Relaxed structures: Ta3Nb5N8

A uniaxial stress strained Ta3Nb5N8 along [0001]. Positive strain is tensile. The atoms and the rest of the lattice relaxed, so that the only stress is the imposed one.

Ta3Nb5N8 (P3m1), +0.5% uniaxial strain along [0001], relaxed in r2SCAN (VASP):
{"group": "P3m1", "cell": {"a": 2.946, "c": 23.171}, "sites": [["N", "1c", "2/3", "1/3", 0.1253], ["N", "1c", "2/3", "1/3", 0.25], ["N", "1c", "2/3", "1/3", 0.3746], ["N", "1c", "2/3", "1/3", 0.5004], ["N", "1c", "2/3", "1/3", 0.6247], ["N", "1c", "2/3", "1/3", 0.75], ["N", "1c", "2/3", "1/3", 0.875], ["N", "1c", "2/3", "1/3", 0], ["Nb", "1a", 0, 0, 0.0623], ["Nb", "1a", 0, 0, 0.4376], ["Nb", "1a", 0, 0, 0.6877], ["Nb", "1a", 0, 0, 0.8126], ["Nb", "1a", 0, 0, 0.9374], ["Ta", "1a", 0, 0, 0.1873], ["Ta", "1a", 0, 0, 0.3126], ["Ta", "1a", 0, 0, 0.5626]]}

Ta3Nb5N8 (P3m1), +0.5% uniaxial strain along [0001], relaxed in PBEsol (VASP):
{"group": "P3m1", "cell": {"a": 2.928, "c": 23.02}, "sites": [["N", "1c", "2/3", "1/3", 0.125], ["N", "1c", "2/3", "1/3", 0.2499], ["N", "1c", "2/3", "1/3", 0.3748], ["N", "1c", "2/3", "1/3", 0.5004], ["N", "1c", "2/3", "1/3", 0.6249], ["N", "1c", "2/3", "1/3", 0.7501], ["N", "1c", "2/3", "1/3", 0.875], ["N", "1c", "2/3", "1/3", 0.9998], ["Nb", "1a", 0, 0, 0.0621], ["Nb", "1a", 0, 0, 0.4377], ["Nb", "1a", 0, 0, 0.6878], ["Nb", "1a", 0, 0, 0.8126], ["Nb", "1a", 0, 0, 0.9373], ["Ta", "1a", 0, 0, 0.1872], ["Ta", "1a", 0, 0, 0.3126], ["Ta", "1a", 0, 0, 0.5628]]}

Ta3Nb5N8 (P3m1), +1% uniaxial strain along [0001], relaxed in r2SCAN (VASP):
{"group": "P3m1", "cell": {"a": 2.943, "c": 23.286}, "sites": [["N", "1c", "2/3", "1/3", 0.1254], ["N", "1c", "2/3", "1/3", 0.25], ["N", "1c", "2/3", "1/3", 0.3746], ["N", "1c", "2/3", "1/3", 0.5004], ["N", "1c", "2/3", "1/3", 0.6246], ["N", "1c", "2/3", "1/3", 0.75], ["N", "1c", "2/3", "1/3", 0.875], ["N", "1c", "2/3", "1/3", 0], ["Nb", "1a", 0, 0, 0.0623], ["Nb", "1a", 0, 0, 0.4376], ["Nb", "1a", 0, 0, 0.6877], ["Nb", "1a", 0, 0, 0.8126], ["Nb", "1a", 0, 0, 0.9374], ["Ta", "1a", 0, 0, 0.1873], ["Ta", "1a", 0, 0, 0.3125], ["Ta", "1a", 0, 0, 0.5626]]}

Ta3Nb5N8 (P3m1), +1% uniaxial strain along [0001], relaxed in PBEsol (VASP):
{"group": "P3m1", "cell": {"a": 2.926, "c": 23.134}, "sites": [["N", "1c", "2/3", "1/3", 0.1251], ["N", "1c", "2/3", "1/3", 0.2499], ["N", "1c", "2/3", "1/3", 0.3748], ["N", "1c", "2/3", "1/3", 0.5004], ["N", "1c", "2/3", "1/3", 0.6249], ["N", "1c", "2/3", "1/3", 0.7501], ["N", "1c", "2/3", "1/3", 0.875], ["N", "1c", "2/3", "1/3", 0.9998], ["Nb", "1a", 0, 0, 0.0621], ["Nb", "1a", 0, 0, 0.4376], ["Nb", "1a", 0, 0, 0.6878], ["Nb", "1a", 0, 0, 0.8126], ["Nb", "1a", 0, 0, 0.9373], ["Ta", "1a", 0, 0, 0.1872], ["Ta", "1a", 0, 0, 0.3126], ["Ta", "1a", 0, 0, 0.5627]]}

Ta3Nb5N8 (P3m1), +1.5% uniaxial strain along [0001], relaxed in r2SCAN (VASP):
{"group": "P3m1", "cell": {"a": 2.941, "c": 23.401}, "sites": [["N", "1c", "2/3", "1/3", 0.1254], ["N", "1c", "2/3", "1/3", 0.25], ["N", "1c", "2/3", "1/3", 0.3746], ["N", "1c", "2/3", "1/3", 0.5004], ["N", "1c", "2/3", "1/3", 0.6246], ["N", "1c", "2/3", "1/3", 0.75], ["N", "1c", "2/3", "1/3", 0.875], ["N", "1c", "2/3", "1/3", 0], ["Nb", "1a", 0, 0, 0.0623], ["Nb", "1a", 0, 0, 0.4376], ["Nb", "1a", 0, 0, 0.6877], ["Nb", "1a", 0, 0, 0.8125], ["Nb", "1a", 0, 0, 0.9374], ["Ta", "1a", 0, 0, 0.1873], ["Ta", "1a", 0, 0, 0.3125], ["Ta", "1a", 0, 0, 0.5626]]}

Ta3Nb5N8 (P3m1), +1.5% uniaxial strain along [0001], relaxed in PBEsol (VASP):
{"group": "P3m1", "cell": {"a": 2.923, "c": 23.249}, "sites": [["N", "1c", "2/3", "1/3", 0.1251], ["N", "1c", "2/3", "1/3", 0.2499], ["N", "1c", "2/3", "1/3", 0.3748], ["N", "1c", "2/3", "1/3", 0.5004], ["N", "1c", "2/3", "1/3", 0.6249], ["N", "1c", "2/3", "1/3", 0.7501], ["N", "1c", "2/3", "1/3", 0.875], ["N", "1c", "2/3", "1/3", 0.9998], ["Nb", "1a", 0, 0, 0.0621], ["Nb", "1a", 0, 0, 0.4376], ["Nb", "1a", 0, 0, 0.6878], ["Nb", "1a", 0, 0, 0.8126], ["Nb", "1a", 0, 0, 0.9374], ["Ta", "1a", 0, 0, 0.1872], ["Ta", "1a", 0, 0, 0.3126], ["Ta", "1a", 0, 0, 0.5627]]}

Ta3Nb5N8 (P3m1), +1.5% uniaxial strain along [0001], other dimensions held, relaxed in r2SCAN (VASP):
{"group": "P3m1", "cell": {"a": 2.948, "c": 23.401}, "sites": [["N", "1c", "2/3", "1/3", 0.1254], ["N", "1c", "2/3", "1/3", 0.25], ["N", "1c", "2/3", "1/3", 0.3746], ["N", "1c", "2/3", "1/3", 0.5004], ["N", "1c", "2/3", "1/3", 0.6246], ["N", "1c", "2/3", "1/3", 0.75], ["N", "1c", "2/3", "1/3", 0.875], ["N", "1c", "2/3", "1/3", 0], ["Nb", "1a", 0, 0, 0.0623], ["Nb", "1a", 0, 0, 0.4376], ["Nb", "1a", 0, 0, 0.6877], ["Nb", "1a", 0, 0, 0.8126], ["Nb", "1a", 0, 0, 0.9374], ["Ta", "1a", 0, 0, 0.1873], ["Ta", "1a", 0, 0, 0.3125], ["Ta", "1a", 0, 0, 0.5626]]}

Ta3Nb5N8 (P3m1), +1.5% uniaxial strain along [0001], other dimensions held, relaxed in PBEsol (VASP):
{"group": "P3m1", "cell": {"a": 2.931, "c": 23.249}, "sites": [["N", "1c", "2/3", "1/3", 0.1251], ["N", "1c", "2/3", "1/3", 0.2499], ["N", "1c", "2/3", "1/3", 0.3747], ["N", "1c", "2/3", "1/3", 0.5004], ["N", "1c", "2/3", "1/3", 0.6249], ["N", "1c", "2/3", "1/3", 0.7501], ["N", "1c", "2/3", "1/3", 0.875], ["N", "1c", "2/3", "1/3", 0.9998], ["Nb", "1a", 0, 0, 0.0621], ["Nb", "1a", 0, 0, 0.4376], ["Nb", "1a", 0, 0, 0.6878], ["Nb", "1a", 0, 0, 0.8126], ["Nb", "1a", 0, 0, 0.9374], ["Ta", "1a", 0, 0, 0.1872], ["Ta", "1a", 0, 0, 0.3126], ["Ta", "1a", 0, 0, 0.5627]]}
